Relaxed structures: InSbSe2

In InSbSe2, every In atom was replaced by Li or Au. Each began in the structure of InSbSe2, and the atoms and the lattice relaxed within its symmetry.

InSbSe2 (R-3m), relaxed in GAM (VASP):
{"group": "R-3m", "cell": {"a": 4.325, "c": 22.963}, "sites": [["In", "3a", 0, 0, 0], ["Sb", "3b", 0, 0, 0.5], ["Se", "6c", 0, 0, 0.2373]]}

InSbSe2 (R-3m), relaxed in LAK (VASP):
{"group": "R-3m", "cell": {"a": 4.291, "c": 22.768}, "sites": [["In", "3a", 0, 0, 0], ["Sb", "3b", 0, 0, 0.5], ["Se", "6c", 0, 0, 0.2384]]}

LiSbSe2 (R-3m), relaxed in r2SCAN (VASP):
{"group": "R-3m", "cell": {"a": 4.036, "c": 19.635}, "sites": [["Li", "3a", 0, 0, 0], ["Sb", "3b", 0, 0, 0.5], ["Se", "6c", 0, 0, 0.2528]]}

LiSbSe2 (R-3m), relaxed in GAM (VASP):
{"group": "R-3m", "cell": {"a": 4.144, "c": 20.272}, "sites": [["Li", "3a", 0, 0, 0], ["Sb", "3b", 0, 0, 0.5], ["Se", "6c", 0, 0, 0.2503]]}

AuSbSe2 (R-3m), unstable to distortion according to a learned potential, relaxed in r2SCAN (VASP):
{"group": "R-3m", "cell": {"a": 4.087, "c": 19.19}, "sites": [["Au", "3a", 0, 0, 0], ["Sb", "3b", 0, 0, 0.5], ["Se", "6c", 0, 0, 0.2547]]}

AuSbSe2 (R-3m), unstable to distortion according to a learned potential, relaxed in PBEsol (Quantum ESPRESSO):
{"group": "R-3m", "cell": {"a": 4.056, "c": 18.801}, "sites": [["Au", "3a", 0, 0, 0], ["Sb", "3b", 0, 0, 0.5], ["Se", "6c", 0, 0, 0.2566]]}

AuSbSe2 (R-3m), unstable to distortion according to a learned potential, relaxed in GAM (VASP):
{"group": "R-3m", "cell": {"a": 4.206, "c": 20.285}, "sites": [["Au", "3a", 0, 0, 0], ["Sb", "3b", 0, 0, 0.5], ["Se", "6c", 0, 0, 0.25]]}

AuSbSe2 (R-3m), unstable to distortion according to a learned potential, relaxed in LAK (VASP):
{"group": "R-3m", "cell": {"a": 4.173, "c": 19.952}, "sites": [["Au", "3a", 0, 0, 0], ["Sb", "3b", 0, 0, 0.5], ["Se", "6c", 0, 0, 0.2519]]}

AuSbSe2 (R-3m), held on the lattice of InSbSe2, relaxed in r2SCAN (VASP):
{"group": "R-3m", "cell": {"a": 4.2, "c": 21.364}, "sites": [["Au", "3a", 0, 0, 0], ["Sb", "3b", 0, 0, 0.5], ["Se", "6c", 0, 0, 0.2506]]}

AuSbSe2 (R-3m), held on the lattice of InSbSe2, relaxed in PBEsol (Quantum ESPRESSO):
{"group": "R-3m", "cell": {"a": 4.161, "c": 20.824}, "sites": [["Au", "3a", 0, 0, 0], ["Sb", "3b", 0, 0, 0.5], ["Se", "6c", 0, 0, 0.2542]]}

AuSbSe2 (R-3m), held on the lattice of InSbSe2, relaxed in GAM (VASP):
{"group": "R-3m", "cell": {"a": 4.326, "c": 22.944}, "sites": [["Au", "3a", 0, 0, 0], ["Sb", "3b", 0, 0, 0.5], ["Se", "6c", 0, 0, 0.2429]]}
